Relaxed structures: CeScSi

In CeScSi, every Ce atom was replaced by Er or Lu. Each began in the structure of CeScSi, and the atoms and the lattice relaxed within its symmetry.

CeScSi (I4/mmm), spin-polarized, relaxed in PBEsol (VASP):
{"group": "I4/mmm", "cell": {"a": 4.172, "c": 15.577}, "sites": [["Ce", "4e", 0, 0, 0.1797], ["Sc", "4c", 0, 0.5, 0], ["Si", "4e", 0, 0, 0.3766]]}

LuScSi (I4/mmm), relaxed in r2SCAN (GPAW):
{"group": "I4/mmm", "cell": {"a": 4.154, "c": 15.068}, "sites": [["Lu", "4e", 0, 0, 0.1773], ["Sc", "4c", 0, 0.5, 0], ["Si", "4e", 0, 0, 0.3687]]}

LuScSi (I4/mmm), relaxed in r2SCAN-L (VASP):
{"group": "I4/mmm", "cell": {"a": 4.154, "c": 15.013}, "sites": [["Lu", "4e", 0, 0, 0.1767], ["Sc", "4c", 0, 0.5, 0], ["Si", "4e", 0, 0, 0.3687]]}
